Relaxed structures: K6Pt3GeC17N18

A second Ge atom was put on C sites at different distances from the first, in Ge-doped K2PtC6N6. All runs used one cell of 45 atoms, in which the atoms and the lattice relaxed.

K6Pt3GeC17N18 (Cm), relaxed in HSE06:
{"group": "Cm", "cell": {"a": 15.48, "b": 12.879, "c": 10.301, "beta": 104.26}, "sites": [["C", "2a", 0.0126, 0.5, 0.7018], ["C", "2a", 0.1401, 0, 0.6154], ["C", "2a", 0.3185, 0.5, 0.9644], ["C", "2a", 0.3486, 0.5, 0.3634], ["C", "2a", 0.4826, 0, 0.3025], ["C", "4b", 0.0739, 0.1096, 0.8135], ["C", "4b", 0.0927, 0.3911, 0.5201], ["C", "4b", 0.2391, 0.3901, 0.1481], ["C", "4b", 0.2608, 0.1092, 0.8297], ["C", "4b", 0.4045, 0.1107, 0.4876], ["C", "4b", 0.427, 0.3899, 0.1787], ["Ge", "2a", 0.1967, 0, 0.0592], ["K", "4b", 0.1653, 0.1711, 0.3433], ["K", "4b", 0.3352, 0.3375, 0.6639], ["K", "4b", 0.4996, 0.165, 0], ["N", "2a", 0.019, 0.5, 0.8156], ["N", "2a", 0.125, 0, 0.5002], ["N", "2a", 0.2129, 0, 0.2212], ["N", "2a", 0.3132, 0.5, 0.8509], ["N", "2a", 0.3549, 0.5, 0.4772], ["N", "2a", 0.4766, 0, 0.1888], ["N", "4b", 0.0202, 0.1713, 0.8144], ["N", "4b", 0.1488, 0.3308, 0.5299], ["N", "4b", 0.1845, 0.3282, 0.1411], ["N", "4b", 0.3163, 0.1705, 0.8401], ["N", "4b", 0.3522, 0.1749, 0.4839], ["N", "4b", 0.4807, 0.3271, 0.1835], ["Pt", "2a", 0.1667, 0, 0.8172], ["Pt", "2a", 0.3333, 0.5, 0.1639], ["Pt", "2a", 0.4977, 0, 0.5024]]}

K6Pt3GeC17N18 (Cm), relaxed in PBEsol:
{"group": "Cm", "cell": {"a": 15.39, "b": 12.759, "c": 10.21, "beta": 104.62}, "sites": [["C", "2a", 0.012, 0.5, 0.7027], ["C", "2a", 0.1395, 0, 0.6133], ["C", "2a", 0.3182, 0.5, 0.963], ["C", "2a", 0.349, 0.5, 0.3651], ["C", "2a", 0.4819, 0, 0.3004], ["C", "4b", 0.0736, 0.1102, 0.8137], ["C", "4b", 0.0926, 0.3905, 0.5204], ["C", "4b", 0.2387, 0.3892, 0.148], ["C", "4b", 0.2613, 0.1099, 0.8297], ["C", "4b", 0.4034, 0.1115, 0.4863], ["C", "4b", 0.4276, 0.3893, 0.1792], ["Ge", "2a", 0.1986, 0, 0.0619], ["K", "4b", 0.165, 0.172, 0.3431], ["K", "4b", 0.3353, 0.3376, 0.6644], ["K", "4b", 0.4994, 0.165, 0.9997], ["N", "2a", 0.0187, 0.5, 0.8187], ["N", "2a", 0.124, 0, 0.4957], ["N", "2a", 0.2171, 0, 0.2272], ["N", "2a", 0.3128, 0.5, 0.8473], ["N", "2a", 0.3554, 0.5, 0.4811], ["N", "2a", 0.4759, 0, 0.1845], ["N", "4b", 0.019, 0.173, 0.815], ["N", "4b", 0.1499, 0.3292, 0.5308], ["N", "4b", 0.1835, 0.3258, 0.141], ["N", "4b", 0.3178, 0.1723, 0.8404], ["N", "4b", 0.3503, 0.177, 0.4826], ["N", "4b", 0.4824, 0.3256, 0.1841], ["Pt", "2a", 0.1668, 0, 0.8168], ["Pt", "2a", 0.3333, 0.5, 0.164], ["Pt", "2a", 0.497, 0, 0.5017]]}

K6Pt3GeC17N18 (Cm), relaxed in r2SCAN:
{"group": "Cm", "cell": {"a": 15.353, "b": 12.82, "c": 10.21, "beta": 104.27}, "sites": [["C", "2a", 0.0116, 0.5, 0.7032], ["C", "2a", 0.138, 0, 0.6118], ["C", "2a", 0.3179, 0.5, 0.9625], ["C", "2a", 0.3494, 0.5, 0.3661], ["C", "2a", 0.4821, 0, 0.2997], ["C", "4b", 0.0734, 0.1105, 0.814], ["C", "4b", 0.0927, 0.3901, 0.521], ["C", "4b", 0.2386, 0.3889, 0.1485], ["C", "4b", 0.2615, 0.1101, 0.8283], ["C", "4b", 0.4028, 0.1118, 0.4856], ["C", "4b", 0.428, 0.3891, 0.1793], ["Ge", "2a", 0.1998, 0, 0.0622], ["K", "4b", 0.1648, 0.1718, 0.3437], ["K", "4b", 0.3357, 0.3379, 0.6644], ["K", "4b", 0.4993, 0.1647, 0.9998], ["N", "2a", 0.0187, 0.5, 0.8186], ["N", "2a", 0.1208, 0, 0.495], ["N", "2a", 0.2201, 0, 0.2268], ["N", "2a", 0.312, 0.5, 0.8474], ["N", "2a", 0.3565, 0.5, 0.4815], ["N", "2a", 0.4761, 0, 0.1846], ["N", "4b", 0.0195, 0.1733, 0.8153], ["N", "4b", 0.1493, 0.3288, 0.5324], ["N", "4b", 0.1841, 0.3254, 0.1414], ["N", "4b", 0.3175, 0.1721, 0.8393], ["N", "4b", 0.3505, 0.1774, 0.4814], ["N", "4b", 0.4822, 0.3257, 0.1845], ["Pt", "2a", 0.1667, 0, 0.8166], ["Pt", "2a", 0.3333, 0.5, 0.1643], ["Pt", "2a", 0.4968, 0, 0.5016]]}

K6Pt3Ge2C16N18 (P1), close pair, relaxed in HSE06:
45
Lattice="3.6672 -6.3541 6.8891 3.7532 6.5498 7.0291 -7.543 0.0244 7.0309" pbc="T T T"
Pt -0.075 0.131 3.741
C -1.791 0.143 4.797
C 0.772 1.622 4.798
C 0.716 -1.241 4.968
N -2.786 0.112 5.375
N 1.296 2.469 5.377
N 1.182 -2.048 5.645
N -4.343 0.035 8.406
N 2.145 3.783 8.406
N 2.414 -4.181 8.525
N -1.27 -2.122 8.495
N 2.476 0.041 8.496
N -1.338 2.322 8.517
C -0.857 -1.306 9.195
C 1.563 0.091 9.196
C -0.878 1.526 9.209
C 2.834 -4.908 9.315
Ge -5.613 0.073 9.421
Ge 2.748 4.903 9.418
Pt -0.063 0.112 10.378
C 0.752 -1.3 11.548
C -1.69 0.093 11.565
C 0.767 1.511 11.566
C -3.069 -4.936 11.654
C 5.809 0.193 11.651
C -2.965 5.143 11.772
N 1.209 -2.093 12.247
N -2.593 0.062 12.28
N 1.246 2.277 12.281
N -2.648 -4.141 12.374
N 4.91 0.225 12.371
N -2.506 4.347 12.466
K -0.089 -4.065 13.862
K 3.566 -1.953 13.862
K -3.793 2.184 13.935
K 0.011 4.382 13.935
K -3.799 -2.029 14.013
K 3.66 2.28 14.011
N -1.376 -1.992 15.596
N 2.421 0.2 15.598
N -1.386 2.409 15.618
C -0.924 -1.206 16.306
C 1.514 0.202 16.307
C -0.928 1.617 16.317
Pt -0.113 0.203 17.492

K6Pt3Ge2C16N18 (P1), close pair, relaxed in PBEsol:
45
Lattice="3.6329 -6.2928 6.8577 3.697 6.4703 6.9934 -7.4479 0.0342 6.9951" pbc="T T T"
Pt -0.077 0.135 3.735
C -1.794 0.147 4.778
C 0.77 1.628 4.778
C 0.71 -1.229 4.965
N -2.801 0.116 5.361
N 1.301 2.484 5.362
N 1.18 -2.043 5.652
N -1.271 -2.121 8.424
N -4.214 0.03 8.382
N 2.475 0.043 8.426
N 2.085 3.67 8.379
N 2.388 -4.134 8.455
N -1.344 2.332 8.457
C -0.857 -1.298 9.135
C 1.555 0.095 9.135
C -0.88 1.527 9.156
C 2.807 -4.86 9.262
Ge -5.513 0.067 9.381
Ge 2.703 4.813 9.379
Pt -0.064 0.114 10.319
C 0.75 -1.297 11.483
C -1.686 0.091 11.506
C 0.766 1.506 11.507
C -3.011 -4.871 11.605
C 5.725 0.174 11.603
C -2.929 5.078 11.717
N 1.211 -2.096 12.191
N -2.596 0.056 12.23
N 1.251 2.276 12.231
N -2.586 -4.074 12.337
N 4.822 0.204 12.334
N -2.466 4.277 12.421
K -0.088 -4.017 13.795
K 3.524 -1.93 13.795
K -3.751 -2.01 13.943
K -3.738 2.155 13.859
K 3.62 2.246 13.941
K 0.008 4.319 13.858
N -1.365 -2.005 15.499
N 2.426 0.183 15.501
N -1.386 2.409 15.53
C -0.915 -1.21 16.22
C 1.512 0.191 16.221
C -0.923 1.607 16.235
Pt -0.109 0.195 17.405

K6Pt3Ge2C16N18 (P1), close pair, relaxed in r2SCAN:
45
Lattice="3.6388 -6.3075 6.8485 3.7021 6.4867 6.9856 -7.4604 0.0357 6.9873" pbc="T T T"
Pt -0.076 0.135 3.729
C -1.812 0.157 4.768
C 0.771 1.649 4.77
C 0.708 -1.226 4.976
N -2.827 0.124 5.323
N 1.305 2.511 5.327
N 1.175 -2.036 5.657
N 2.394 -4.146 8.442
N -1.278 -2.124 8.418
N -4.196 0.032 8.414
N 2.482 0.048 8.421
N 2.077 3.66 8.411
N -1.355 2.353 8.463
C -0.866 -1.299 9.115
C 1.561 0.103 9.117
C -0.89 1.545 9.145
C 2.812 -4.871 9.241
Ge -5.505 0.069 9.388
Ge 2.699 4.812 9.385
Pt -0.067 0.119 10.301
C 0.755 -1.308 11.456
C -1.697 0.091 11.492
C 0.77 1.515 11.494
C -3.012 -4.877 11.59
C 5.726 0.173 11.586
C -2.931 5.087 11.708
N 1.221 -2.116 12.14
N -2.605 0.052 12.208
N 1.257 2.28 12.212
N -2.588 -4.079 12.312
N 4.823 0.204 12.307
N -2.471 4.286 12.403
K -0.09 -4.023 13.773
K 3.527 -1.93 13.774
K -3.75 2.158 13.839
K 0.012 4.333 13.837
K -3.755 -2.013 13.929
K 3.625 2.25 13.928
N -1.362 -2.02 15.491
N 2.44 0.176 15.495
N -1.391 2.42 15.521
C -0.917 -1.222 16.199
C 1.525 0.189 16.202
C -0.927 1.616 16.211
Pt -0.108 0.196 17.383

K6Pt3Ge2C16N18 (C2/m), middle pair, relaxed in HSE06:
{"group": "C2/m", "cell": {"a": 15.188, "b": 13.06, "c": 10.371, "beta": 107.57}, "sites": [["C", "4i", 0.0226, 0.5, 0.2013], ["C", "4i", 0.2033, 0, 0.5537], ["C", "8j", 0.0661, 0.1116, 0.3535], ["C", "8j", 0.094, 0.3896, 0.0121], ["C", "8j", 0.2461, 0.1062, 0.3303], ["Ge", "4i", 0.0591, 0, 0.1086], ["K", "4h", 0, 0.3496, 0.5], ["K", "8j", 0.166, 0.1613, 0.8301], ["N", "4i", 0.0303, 0.5, 0.3151], ["N", "4i", 0.0686, 0, 0.9387], ["N", "4i", 0.2189, 0, 0.6696], ["N", "8j", 0.0159, 0.1783, 0.3507], ["N", "8j", 0.1456, 0.3247, 0.0136], ["N", "8j", 0.1984, 0.3354, 0.6757], ["Pt", "2b", 0, 0.5, 0], ["Pt", "4i", 0.1545, 0, 0.3465]]}

K6Pt3Ge2C16N18 (C2/m), middle pair, relaxed in PBEsol:
{"group": "C2/m", "cell": {"a": 15.084, "b": 12.948, "c": 10.287, "beta": 107.68}, "sites": [["C", "4i", 0.0226, 0.5, 0.2025], ["C", "4i", 0.205, 0, 0.5576], ["C", "8j", 0.0673, 0.112, 0.3547], ["C", "8j", 0.0945, 0.3887, 0.0125], ["C", "8j", 0.2489, 0.1068, 0.3332], ["Ge", "4i", 0.0602, 0, 0.1094], ["K", "4h", 0, 0.3494, 0.5], ["K", "8j", 0.1654, 0.1616, 0.8304], ["N", "4i", 0.0305, 0.5, 0.3185], ["N", "4i", 0.0695, 0, 0.9366], ["N", "4i", 0.22, 0, 0.6756], ["N", "8j", 0.0152, 0.1792, 0.3503], ["N", "8j", 0.1468, 0.3224, 0.0141], ["N", "8j", 0.1949, 0.3336, 0.6735], ["Pt", "2b", 0, 0.5, 0], ["Pt", "4i", 0.1569, 0, 0.3495]]}

K6Pt3Ge2C16N18 (C2/m), middle pair, relaxed in r2SCAN:
{"group": "C2/m", "cell": {"a": 15.114, "b": 12.974, "c": 10.302, "beta": 108.09}, "sites": [["C", "4i", 0.0242, 0.5, 0.2036], ["C", "4i", 0.2079, 0, 0.56], ["C", "8j", 0.068, 0.1122, 0.3562], ["C", "8j", 0.0944, 0.388, 0.0124], ["C", "8j", 0.2493, 0.1073, 0.3329], ["Ge", "4i", 0.0606, 0, 0.109], ["K", "4h", 0, 0.3503, 0.5], ["K", "8j", 0.1656, 0.1605, 0.8303], ["N", "4i", 0.0329, 0.5, 0.3191], ["N", "4i", 0.0686, 0, 0.9368], ["N", "4i", 0.2236, 0, 0.6774], ["N", "8j", 0.0166, 0.1791, 0.3513], ["N", "8j", 0.1453, 0.3212, 0.0137], ["N", "8j", 0.1953, 0.3333, 0.6743], ["Pt", "2b", 0, 0.5, 0], ["Pt", "4i", 0.1575, 0, 0.3498]]}

K6Pt3Ge2C16N18 (P1), far pair, relaxed in PBEsol:
45
Lattice="3.4564 -6.4304 6.9712 3.6444 6.7128 7.1455 -6.9702 -0.0127 7.0111" pbc="T T T"
C -0.218 -1.284 2.498
Pt 0.271 0.108 3.849
C -1.565 -0.032 4.687
C 0.985 -1.323 5.043
C 0.741 1.558 5.146
N -2.589 -0.091 5.237
N 1.419 -2.187 5.69
N 0.997 2.429 5.874
K -3.401 2.091 6.824
K 0.163 -4.343 7.106
K 3.593 -2.131 7.286
K 3.376 2.409 7.355
N -1.296 -2.464 8.139
N -1.169 2.682 8.545
N 2.28 0.025 8.623
N 2.649 -4.218 8.721
N -3.354 -0.385 8.777
N 3.083 4.648 8.853
Ge -1.614 -1.058 9.005
C 1.366 0.142 9.336
C -0.798 1.881 9.305
C 3.063 -4.962 9.514
Ge -4.361 0.213 10.034
Pt -0.211 0.42 10.534
C -1.95 0.554 11.429
C -2.827 -5.172 11.689
C 0.347 -1.145 11.653
C 5.41 0.151 11.668
N -3.104 0.577 11.678
C 0.949 1.64 11.74
C -2.668 5.109 11.824
N 0.704 -2.009 12.348
N 4.486 0.168 12.374
N 1.617 2.279 12.449
N -2.457 -4.38 12.457
N -2.367 4.227 12.52
K 0.121 4.228 13.787
K 3.152 -1.717 13.852
N -1.075 2.218 15.531
N -0.938 -2.146 15.642
N 2.739 0.189 15.816
C -0.63 1.494 16.325
C -0.574 -1.308 16.363
C 1.804 0.158 16.506
Pt 0.117 0.128 17.586

K6Pt3Ge2C16N18 (P1), far pair, relaxed in r2SCAN:
45
Lattice="3.4057 -6.5004 6.9456 3.5337 6.7495 7.114 -6.871 0.0144 7.0121" pbc="T T T"
Pt 0.176 0.074 3.773
C -1.68 -0.035 4.602
C 0.862 -1.413 4.93
C 0.658 1.473 5.13
N -2.697 -0.068 5.154
N 1.316 -2.281 5.544
N 0.906 2.316 5.882
K -3.326 2.148 6.831
K 0.2 -4.414 7.086
K 3.287 2.394 7.353
N -1.219 -2.491 8.153
N 2.266 0.02 8.628
N -1.173 2.704 8.631
N 2.65 -4.194 8.68
N 2.737 4.779 8.67
N -3.302 -0.425 8.785
Ge -1.569 -1.108 9.028
C 2.991 -4.985 9.45
C 1.367 0.131 9.351
C -0.811 1.878 9.356
C 3.152 5.494 9.479
Ge -4.335 0.172 10.004
Pt -0.209 0.395 10.563
C -1.957 0.506 11.473
C 5.234 0.132 11.582
C -2.786 -5.19 11.689
C 0.399 -1.154 11.695
N -3.106 0.505 11.71
C 0.942 1.691 11.736
C -2.7 5.161 11.809
N 4.303 0.151 12.268
N -2.446 -4.381 12.444
N 0.787 -1.998 12.386
N 1.605 2.408 12.358
N -2.439 4.262 12.488
K 0.079 4.29 13.724
K 3.306 -1.786 13.975
K -3.347 -2.078 14.165
N -1.055 2.278 15.502
N -0.931 -2.145 15.576
N 2.755 0.191 15.856
C -0.592 -1.304 16.294
C -0.635 1.53 16.277
C 1.801 0.162 16.507
Pt 0.075 0.136 17.54
